Relaxed structures: InAl3P4

In InAl3P4, every P atom was replaced by N, As or Sb. Each began in the structure of InAl3P4, and the atoms and the lattice relaxed within its symmetry.

InAl3As4 (Amm2), held on the lattice of InAl3P4, relaxed in r2SCAN (VASP):
{"group": "Amm2", "cell": {"a": 3.943, "b": 7.889, "c": 11.151}, "sites": [["Al", "2b", 0.5, 0, 0.4996], ["Al", "4d", 0, 0.2475, 0.2499], ["As", "2a", 0, 0, 0.3756], ["As", "2a", 0, 0, 0.8625], ["As", "4e", 0.5, 0.2386, 0.6308], ["In", "2b", 0.5, 0, 0.001]]}

InAl3As4 (Amm2), held on the lattice of InAl3P4, relaxed in PBEsol (Quantum ESPRESSO):
{"group": "Amm2", "cell": {"a": 3.937, "b": 7.874, "c": 11.122}, "sites": [["Al", "2b", 0.5, 0, 0.4995], ["Al", "4d", 0, 0.247, 0.2498], ["As", "2a", 0, 0, 0.3758], ["As", "2a", 0, 0, 0.8626], ["As", "4e", 0.5, 0.2387, 0.6307], ["In", "2b", 0.5, 0, 0.001]]}
